Relaxed structures: CdSiSb2

Films of CdSiSb2 with (110) faces were cut to different thicknesses. Each has the bulk's composition, and bare surfaces. Indices refer to the conventional cell of the ordered crystal (I-42d). The in-plane lattice was held at the bulk's, and all atoms relaxed.

The (110) surface of CdSiSb2 (I-42d), 4.5 Å film, relaxed in HSE06:
8
Lattice="7.504 -0.0776 0 -2.0707 7.213 0 0 0 15.4977" pbc="T T F"
Sb 1.392 4.711 5.975
Sb 6.062 0.83 6.737
Si 1.758 6.832 7.249
Cd -0.739 3.72 7.488
Cd 3.013 3.682 8.009
Si 5.51 6.793 8.248
Sb 2.31 0.869 8.76
Sb 5.144 4.672 9.523

The (110) surface of CdSiSb2 (I-42d), 4.5 Å film, relaxed in PBEsol:
8
Lattice="7.477 -0.0981 0 -2.0833 7.1815 0 0 0 15.4977" pbc="T T F"
Sb 1.358 4.664 5.987
Sb 6.04 0.837 6.735
Si 1.745 6.786 7.271
Cd -0.745 3.7 7.516
Cd 2.993 3.651 7.982
Si 5.483 6.736 8.227
Sb 2.301 0.886 8.763
Sb 5.096 4.615 9.511

The (110) surface of CdSiSb2 (I-42d), 4.5 Å film, relaxed in r2SCAN:
8
Lattice="7.5132 -0.0812 0 -2.0767 7.2209 0 0 0 15.4977" pbc="T T F"
Sb 1.392 4.707 5.978
Sb 6.063 0.838 6.743
Si 1.753 6.839 7.247
Cd -0.733 3.721 7.498
Cd 3.024 3.68 8
Si 5.51 6.799 8.251
Sb 2.307 0.878 8.755
Sb 5.148 4.666 9.52

The (110) surface of CdSiSb2 (I-42d), 6.7 Å film, relaxed in HSE06:
12
Lattice="7.504 -0.0776 0 -2.0707 7.213 0 0 0 17.7439" pbc="T T F"
Sb 1.526 4.578 6.16
Sb 6.217 0.512 6.611
Cd -0.879 3.389 7.059
Si 1.762 6.841 7.134
Sb 2.325 0.982 8.637
Si 7.391 0.008 8.872
Cd 2.286 3.896 8.872
Sb 5.105 4.633 9.106
Si -0.692 3.617 10.609
Cd 1.933 7.082 10.685
Sb 6.594 1.006 11.133
Sb 1.426 4.447 11.584

The (110) surface of CdSiSb2 (I-42d), 6.7 Å film, relaxed in PBEsol:
12
Lattice="7.477 -0.0981 0 -2.0833 7.1815 0 0 0 17.7439" pbc="T T F"
Sb 1.516 4.538 6.186
Sb 6.199 0.504 6.61
Cd -0.842 3.354 7.132
Si 1.74 6.816 7.165
Sb 2.316 1.006 8.669
Si 7.352 -0.003 8.872
Cd 2.229 3.898 8.872
Sb 5.04 4.584 9.075
Si -0.714 3.593 10.579
Cd 1.936 7.003 10.612
Sb 6.557 0.974 11.134
Sb 1.423 4.415 11.558

The (110) surface of CdSiSb2 (I-42d), 6.7 Å film, relaxed in r2SCAN:
12
Lattice="7.5132 -0.0812 0 -2.0767 7.2209 0 0 0 17.7439" pbc="T T F"
Sb 1.524 4.573 6.169
Sb 6.226 0.519 6.605
Cd -0.874 3.389 7.08
Si 1.762 6.855 7.117
Sb 2.333 0.989 8.632
Si 7.399 0.006 8.872
Cd 2.283 3.902 8.872
Sb 5.104 4.628 9.112
Si -0.703 3.618 10.626
Cd 1.937 7.08 10.664
Sb 6.592 1 11.139
Sb 1.434 4.454 11.575

The (110) surface of CdSiSb2 (I-42d), 9.0 Å film, relaxed in HSE06:
16
Lattice="7.504 -0.0776 0 -2.0707 7.213 0 0 0 19.9901" pbc="T T F"
Sb 1.588 4.667 6.065
Sb 6.235 0.532 6.596
Cd -0.725 3.402 7.053
Si 1.817 6.833 7.24
Cd 2.561 3.892 8.68
Si 7.415 -0.01 8.832
Sb 2.358 0.97 8.785
Sb 5.272 4.612 9.042
Sb 6.307 1.005 10.948
Si 6.38 3.597 11.158
Sb 1.323 4.576 11.205
Cd 3.596 0.285 11.31
Si 2.852 3.227 12.75
Cd -1.761 7.008 12.937
Sb 5.2 4.138 13.394
Sb 2.623 1.06 13.925

The (110) surface of CdSiSb2 (I-42d), 9.0 Å film, relaxed in PBEsol:
16
Lattice="7.477 -0.0981 0 -2.0833 7.1815 0 0 0 19.9901" pbc="T T F"
Sb 1.569 4.619 6.093
Sb 6.207 0.518 6.604
Cd -0.698 3.36 7.124
Si 1.797 6.79 7.286
Cd 2.524 3.881 8.677
Si 7.381 -0.024 8.841
Sb 2.352 0.986 8.819
Sb 5.223 4.562 9.032
Sb 6.264 0.972 10.959
Si 6.339 3.567 11.149
Sb 1.31 4.577 11.171
Cd 3.565 0.29 11.314
Si 2.839 3.2 12.704
Cd -1.74 6.951 12.866
Sb 5.165 4.109 13.386
Sb 2.611 1.029 13.897

The (110) surface of CdSiSb2 (I-42d), 9.0 Å film, relaxed in r2SCAN:
16
Lattice="7.5132 -0.0812 0 -2.0767 7.2209 0 0 0 19.9901" pbc="T T F"
Sb 1.588 4.653 6.073
Sb 6.242 0.541 6.586
Cd -0.72 3.4 7.078
Si 1.82 6.841 7.225
Cd 2.555 3.893 8.681
Si 7.422 -0.007 8.828
Sb 2.368 0.972 8.778
Sb 5.266 4.615 9.041
Sb 6.305 1.004 10.949
Si 6.384 3.604 11.162
Sb 1.33 4.582 11.212
Cd 3.593 0.282 11.309
Si 2.858 3.231 12.765
Cd -1.759 7.011 12.913
Sb 5.204 4.151 13.404
Sb 2.626 1.043 13.917
